Relaxed structures: GaB2P2Sb

In GaB2P2Sb, every Ga atom was replaced by Al or In. Each began in the structure of GaB2P2Sb, and the atoms and the lattice relaxed within its symmetry.

GaB2P2Sb (P3m1), relaxed in PBEsol (our DFT code):
{"group": "P3m1", "cell": {"a": 3.579, "c": 8.88}, "sites": [["B", "1b", "1/3", "2/3", 0.6762], ["B", "1c", "2/3", "1/3", 0.3291], ["Ga", "1a", 0, 0, 0.9999], ["P", "1a", 0, 0, 0.2638], ["P", "1b", "1/3", "2/3", 0.8952], ["Sb", "1c", "2/3", "1/3", 0.5857]]}

GaB2P2Sb (P3m1), relaxed in vdW-DF3-opt1 (Quantum ESPRESSO):
{"group": "P3m1", "cell": {"a": 3.596, "c": 8.908}, "sites": [["B", "1b", "1/3", "2/3", 0.6765], ["B", "1c", "2/3", "1/3", 0.3292], ["Ga", "1a", 0, 0, 0.9994], ["P", "1a", 0, 0, 0.2631], ["P", "1b", "1/3", "2/3", 0.8959], ["Sb", "1c", "2/3", "1/3", 0.5859]]}

AlB2P2Sb (P3m1), relaxed in r2SCAN (our DFT code):
{"group": "P3m1", "cell": {"a": 3.604, "c": 8.971}, "sites": [["Al", "1a", 0, 0, 0.9993], ["B", "1b", "1/3", "2/3", 0.6749], ["B", "1c", "2/3", "1/3", 0.3312], ["P", "1a", 0, 0, 0.2642], ["P", "1b", "1/3", "2/3", 0.8944], ["Sb", "1c", "2/3", "1/3", 0.5858]]}

AlB2P2Sb (P3m1), relaxed in PBEsol (our DFT code):
{"group": "P3m1", "cell": {"a": 3.583, "c": 8.953}, "sites": [["Al", "1a", 0, 0, 0.0004], ["B", "1b", "1/3", "2/3", 0.6745], ["B", "1c", "2/3", "1/3", 0.331], ["P", "1a", 0, 0, 0.2658], ["P", "1b", "1/3", "2/3", 0.8931], ["Sb", "1c", "2/3", "1/3", 0.5852]]}

AlB2P2Sb (P3m1), relaxed in vdW-DF3-opt1 (Quantum ESPRESSO):
{"group": "P3m1", "cell": {"a": 3.603, "c": 8.985}, "sites": [["Al", "1a", 0, 0, 0.9999], ["B", "1b", "1/3", "2/3", 0.6747], ["B", "1c", "2/3", "1/3", 0.3312], ["P", "1a", 0, 0, 0.2651], ["P", "1b", "1/3", "2/3", 0.8937], ["Sb", "1c", "2/3", "1/3", 0.5854]]}

InB2P2Sb (P3m1), relaxed in PBEsol (our DFT code):
{"group": "P3m1", "cell": {"a": 3.652, "c": 9.292}, "sites": [["B", "1b", "1/3", "2/3", 0.6676], ["B", "1c", "2/3", "1/3", 0.3383], ["In", "1a", 0, 0, 0.0066], ["P", "1a", 0, 0, 0.2783], ["P", "1b", "1/3", "2/3", 0.8758], ["Sb", "1c", "2/3", "1/3", 0.5833]]}

InB2P2Sb (P3m1), relaxed in vdW-DF3-opt1 (Quantum ESPRESSO):
{"group": "P3m1", "cell": {"a": 3.678, "c": 9.324}, "sites": [["B", "1b", "1/3", "2/3", 0.6677], ["B", "1c", "2/3", "1/3", 0.3388], ["In", "1a", 0, 0, 0.0055], ["P", "1a", 0, 0, 0.2777], ["P", "1b", "1/3", "2/3", 0.8764], ["Sb", "1c", "2/3", "1/3", 0.5839]]}

InB2P2Sb (P3m1), held on the lattice of GaB2P2Sb, relaxed in r2SCAN (our DFT code):
{"group": "P3m1", "cell": {"a": 3.599, "c": 8.906}, "sites": [["B", "1b", "1/3", "2/3", 0.6652], ["B", "1c", "2/3", "1/3", 0.3364], ["In", "1a", 0, 0, 0.0075], ["P", "1a", 0, 0, 0.2795], ["P", "1b", "1/3", "2/3", 0.8775], ["Sb", "1c", "2/3", "1/3", 0.5839]]}

InB2P2Sb (P3m1), held on the lattice of GaB2P2Sb, relaxed in PBEsol (our DFT code):
{"group": "P3m1", "cell": {"a": 3.579, "c": 8.878}, "sites": [["B", "1b", "1/3", "2/3", 0.6648], ["B", "1c", "2/3", "1/3", 0.3349], ["In", "1a", 0, 0, 0.0094], ["P", "1a", 0, 0, 0.2814], ["P", "1b", "1/3", "2/3", 0.8767], ["Sb", "1c", "2/3", "1/3", 0.5828]]}

InB2P2Sb (P3m1), held on the lattice of GaB2P2Sb, relaxed in vdW-DF3-opt1 (Quantum ESPRESSO):
{"group": "P3m1", "cell": {"a": 3.596, "c": 8.906}, "sites": [["B", "1b", "1/3", "2/3", 0.665], ["B", "1c", "2/3", "1/3", 0.3354], ["In", "1a", 0, 0, 0.0086], ["P", "1a", 0, 0, 0.2808], ["P", "1b", "1/3", "2/3", 0.877], ["Sb", "1c", "2/3", "1/3", 0.5832]]}
